Relaxed structures: Ti2Se3Te

In Ti2Se3Te, every Ti atom was replaced by Sn, W or Re. Each began in the structure of Ti2Se3Te, and the atoms and the lattice relaxed within its symmetry.

W2Se3Te (P3m1), held on the lattice of Ti2Se3Te, relaxed in r2SCAN+rVV10 (VASP):
{"group": "P3m1", "cell": {"a": 3.551, "c": 13.149}, "sites": [["Se", "1a", 0, 0, 0.3805], ["Se", "1c", "2/3", "1/3", 0.6241], ["Se", "1c", "2/3", "1/3", 0.8658], ["Te", "1a", 0, 0, 0.1234], ["W", "1a", 0, 0, 0.745], ["W", "1c", "2/3", "1/3", 0.2612]]}

W2Se3Te (P3m1), held on the lattice of Ti2Se3Te, relaxed in rev-vdW-DF2 (VASP):
{"group": "P3m1", "cell": {"a": 3.539, "c": 12.839}, "sites": [["Se", "1a", 0, 0, 0.3842], ["Se", "1c", "2/3", "1/3", 0.6206], ["Se", "1c", "2/3", "1/3", 0.8707], ["Te", "1a", 0, 0, 0.1181], ["W", "1a", 0, 0, 0.7457], ["W", "1c", "2/3", "1/3", 0.2607]]}
